Relaxed structures: LaOs2Si2

In LaOs2Si2, every La atom was replaced by Y or Lu. Each began in the structure of LaOs2Si2, and the atoms and the lattice relaxed within its symmetry.

LaOs2Si2 (I4/mmm), relaxed in PBE (VASP):
{"group": "I4/mmm", "cell": {"a": 4.239, "c": 10.04}, "sites": [["La", "2a", 0, 0, 0], ["Os", "4d", 0, 0.5, 0.25], ["Si", "4e", 0, 0, 0.3646]]}

LaOs2Si2 (I4/mmm), relaxed in revTPSS (VASP):
{"group": "I4/mmm", "cell": {"a": 4.192, "c": 9.95}, "sites": [["La", "2a", 0, 0, 0], ["Os", "4d", 0, 0.5, 0.25], ["Si", "4e", 0, 0, 0.3666]]}

YOs2Si2 (I4/mmm), relaxed in PBE (VASP):
{"group": "I4/mmm", "cell": {"a": 4.172, "c": 9.698}, "sites": [["Os", "4d", 0, 0.5, 0.25], ["Si", "4e", 0, 0, 0.3724], ["Y", "2a", 0, 0, 0]]}

YOs2Si2 (I4/mmm), relaxed in revTPSS (VASP):
{"group": "I4/mmm", "cell": {"a": 4.121, "c": 9.671}, "sites": [["Os", "4d", 0, 0.5, 0.25], ["Si", "4e", 0, 0, 0.3738], ["Y", "2a", 0, 0, 0]]}

LuOs2Si2 (I4/mmm), relaxed in PBE (VASP):
{"group": "I4/mmm", "cell": {"a": 4.156, "c": 9.583}, "sites": [["Lu", "2a", 0, 0, 0], ["Os", "4d", 0, 0.5, 0.25], ["Si", "4e", 0, 0, 0.374]]}

LuOs2Si2 (I4/mmm), relaxed in revTPSS (VASP):
{"group": "I4/mmm", "cell": {"a": 4.06, "c": 9.471}, "sites": [["Lu", "2a", 0, 0, 0], ["Os", "4d", 0, 0.5, 0.25], ["Si", "4e", 0, 0, 0.377]]}

LuOs2Si2 (I4/mmm), held on the lattice of LaOs2Si2, relaxed in PBE (VASP):
{"group": "I4/mmm", "cell": {"a": 4.239, "c": 10.04}, "sites": [["Lu", "2a", 0, 0, 0], ["Os", "4d", 0, 0.5, 0.25], ["Si", "4e", 0, 0, 0.3694]]}

LuOs2Si2 (I4/mmm), held on the lattice of LaOs2Si2, relaxed in revTPSS (VASP):
{"group": "I4/mmm", "cell": {"a": 4.192, "c": 9.95}, "sites": [["Lu", "2a", 0, 0, 0], ["Os", "4d", 0, 0.5, 0.25], ["Si", "4e", 0, 0, 0.3714]]}
